Relaxed structures: Hf3TiS4Se4

Biaxial strain was applied to Hf3TiS4Se4 in the (0001) plane. Positive strain is tensile. The atoms and the rest of the lattice relaxed, so that the only stress is the imposed one.

Hf3TiS4Se4 (P-3m1), relaxed in rev-vdW-DF2 (VASP):
{"group": "P-3m1", "cell": {"a": 3.621, "c": 23.894}, "sites": [["Hf", "1a", 0, 0, 0], ["Hf", "2c", 0, 0, 0.2527], ["S", "2d", "1/3", "2/3", 0.3134], ["S", "2d", "1/3", "2/3", 0.8081], ["Se", "2d", "1/3", "2/3", 0.0683], ["Se", "2d", "1/3", "2/3", 0.5631], ["Ti", "1b", 0, 0, 0.5]]}

Hf3TiS4Se4 (P-3m1), +0.5% biaxial strain in the (0001) plane, relaxed in r2SCAN+D3(BJ) (VASP):
{"group": "P-3m1", "cell": {"a": 3.653, "c": 23.931}, "sites": [["Hf", "1a", 0, 0, 0], ["Hf", "2c", 0, 0, 0.2529], ["S", "2d", "1/3", "2/3", 0.3122], ["S", "2d", "1/3", "2/3", 0.8064], ["Se", "2d", "1/3", "2/3", 0.0665], ["Se", "2d", "1/3", "2/3", 0.5616], ["Ti", "1b", 0, 0, 0.5]]}

Hf3TiS4Se4 (P-3m1), +0.5% biaxial strain in the (0001) plane, relaxed in rev-vdW-DF2 (VASP):
{"group": "P-3m1", "cell": {"a": 3.639, "c": 23.847}, "sites": [["Hf", "1a", 0, 0, 0], ["Hf", "2c", 0, 0, 0.2527], ["S", "2d", "1/3", "2/3", 0.3132], ["S", "2d", "1/3", "2/3", 0.8078], ["Se", "2d", "1/3", "2/3", 0.068], ["Se", "2d", "1/3", "2/3", 0.5629], ["Ti", "1b", 0, 0, 0.5]]}

Hf3TiS4Se4 (P-3m1), +1% biaxial strain in the (0001) plane, relaxed in r2SCAN+D3(BJ) (VASP):
{"group": "P-3m1", "cell": {"a": 3.671, "c": 23.874}, "sites": [["Hf", "1a", 0, 0, 0], ["Hf", "2c", 0, 0, 0.253], ["S", "2d", "1/3", "2/3", 0.312], ["S", "2d", "1/3", "2/3", 0.8061], ["Se", "2d", "1/3", "2/3", 0.0664], ["Se", "2d", "1/3", "2/3", 0.5614], ["Ti", "1b", 0, 0, 0.5]]}

Hf3TiS4Se4 (P-3m1), +1% biaxial strain in the (0001) plane, relaxed in rev-vdW-DF2 (VASP):
{"group": "P-3m1", "cell": {"a": 3.657, "c": 23.793}, "sites": [["Hf", "1a", 0, 0, 0], ["Hf", "2c", 0, 0, 0.2527], ["S", "2d", "1/3", "2/3", 0.313], ["S", "2d", "1/3", "2/3", 0.8076], ["Se", "2d", "1/3", "2/3", 0.0679], ["Se", "2d", "1/3", "2/3", 0.5628], ["Ti", "1b", 0, 0, 0.5]]}

Hf3TiS4Se4 (P-3m1), +1.5% biaxial strain in the (0001) plane, relaxed in r2SCAN+D3(BJ) (VASP):
{"group": "P-3m1", "cell": {"a": 3.689, "c": 23.817}, "sites": [["Hf", "1a", 0, 0, 0], ["Hf", "2c", 0, 0, 0.253], ["S", "2d", "1/3", "2/3", 0.3119], ["S", "2d", "1/3", "2/3", 0.8058], ["Se", "2d", "1/3", "2/3", 0.0662], ["Se", "2d", "1/3", "2/3", 0.5612], ["Ti", "1b", 0, 0, 0.5]]}

Hf3TiS4Se4 (P-3m1), +1.5% biaxial strain in the (0001) plane, relaxed in rev-vdW-DF2 (VASP):
{"group": "P-3m1", "cell": {"a": 3.675, "c": 23.731}, "sites": [["Hf", "1a", 0, 0, 0], ["Hf", "2c", 0, 0, 0.2528], ["S", "2d", "1/3", "2/3", 0.3129], ["S", "2d", "1/3", "2/3", 0.8073], ["Se", "2d", "1/3", "2/3", 0.0677], ["Se", "2d", "1/3", "2/3", 0.5626], ["Ti", "1b", 0, 0, 0.5]]}

Hf3TiS4Se4 (P-3m1), +1.5% biaxial strain in the (0001) plane, other dimensions held, relaxed in r2SCAN+D3(BJ) (VASP):
{"group": "P-3m1", "cell": {"a": 3.689, "c": 23.986}, "sites": [["Hf", "1a", 0, 0, 0], ["Hf", "2c", 0, 0, 0.2531], ["S", "2d", "1/3", "2/3", 0.3116], ["S", "2d", "1/3", "2/3", 0.8054], ["Se", "2d", "1/3", "2/3", 0.0658], ["Se", "2d", "1/3", "2/3", 0.5609], ["Ti", "1b", 0, 0, 0.5]]}

Hf3TiS4Se4 (P-3m1), +1.5% biaxial strain in the (0001) plane, other dimensions held, relaxed in rev-vdW-DF2 (VASP):
{"group": "P-3m1", "cell": {"a": 3.675, "c": 23.896}, "sites": [["Hf", "1a", 0, 0, 0], ["Hf", "2c", 0, 0, 0.2528], ["S", "2d", "1/3", "2/3", 0.3125], ["S", "2d", "1/3", "2/3", 0.807], ["Se", "2d", "1/3", "2/3", 0.0673], ["Se", "2d", "1/3", "2/3", 0.5622], ["Ti", "1b", 0, 0, 0.5]]}
